Relaxed structures: SrPtSi

Films of SrPtSi with (001) faces were cut to different thicknesses. Each has the bulk's composition, and bare surfaces. Indices refer to the conventional cell of the ordered crystal (P213). The in-plane lattice was held at the bulk's, and all atoms relaxed.

SrPtSi (P213), relaxed in PBE (Quantum ESPRESSO):
{"group": "P2_13", "cell": {"a": 6.541}, "sites": [["Pt", "4a", 0.0882, 0.5882, 0.9118], ["Si", "4a", 0.16, 0.34, 0.66], ["Sr", "4a", 0.1301, 0.1301, 0.1301]]}

The (001) surface of SrPtSi (P213), 6.5 Å film, relaxed in PBE (Quantum ESPRESSO):
12
Lattice="6.5406 0 0 0 6.5406 0 0 0 18.3896" pbc="T T F"
Pt 0.428 5.97 6.656
Sr 4.292 0.895 6.773
Si 5.447 4.269 7.066
Si 1.113 1.079 8.094
Sr 2.35 4.153 8.261
Pt 5.992 2.653 8.645
Pt 2.722 0.617 9.745
Sr 5.62 5.657 10.128
Si 4.383 2.192 10.296
Si 2.177 5.542 11.324
Sr 1.021 2.375 11.616
Pt 3.698 3.841 11.734

The (001) surface of SrPtSi (P213), 9.8 Å film, relaxed in PBE (Quantum ESPRESSO):
18
Lattice="6.5406 0 0 0 6.5406 0 0 0 21.6632" pbc="T T F"
Pt 0.468 6.034 6.625
Sr 4.248 0.844 6.749
Si 5.522 4.314 7.04
Si 1.108 1.079 8.159
Sr 2.386 4.155 8.282
Pt 5.952 2.654 8.599
Pt 2.699 0.543 9.802
Sr 5.691 5.676 10.092
Si 4.331 2.182 10.246
Si 2.209 5.452 11.417
Sr 0.85 2.406 11.571
Pt 3.842 3.813 11.861
Pt 0.588 5.924 13.064
Sr 4.155 0.884 13.381
Si 5.433 4.349 13.504
Si 1.019 1.043 14.623
Sr 2.292 4.115 14.915
Pt 6.073 2.764 15.038

The (001) surface of SrPtSi (P213), 13.1 Å film, relaxed in PBE (Quantum ESPRESSO):
24
Lattice="6.5406 0 0 0 6.5406 0 0 0 24.9367" pbc="T T F"
Pt 0.436 6.022 6.634
Sr 4.239 0.856 6.749
Si 5.491 4.296 7.024
Si 1.097 1.077 8.151
Sr 2.372 4.16 8.298
Pt 5.948 2.661 8.603
Pt 2.707 0.562 9.783
Sr 5.692 5.686 10.069
Si 4.331 2.2 10.256
Si 2.218 5.487 11.424
Sr 0.858 2.414 11.601
Pt 3.856 3.846 11.871
Pt 0.586 5.965 13.065
Sr 4.128 0.856 13.336
Si 5.488 4.324 13.513
Si 1.06 1.07 14.681
Sr 2.421 4.125 14.868
Pt 5.977 2.709 15.154
Pt 2.678 0.61 16.333
Sr 5.642 5.651 16.639
Si 4.367 2.193 16.786
Si 2.221 5.515 17.913
Sr 0.969 2.415 18.187
Pt 3.706 3.789 18.303
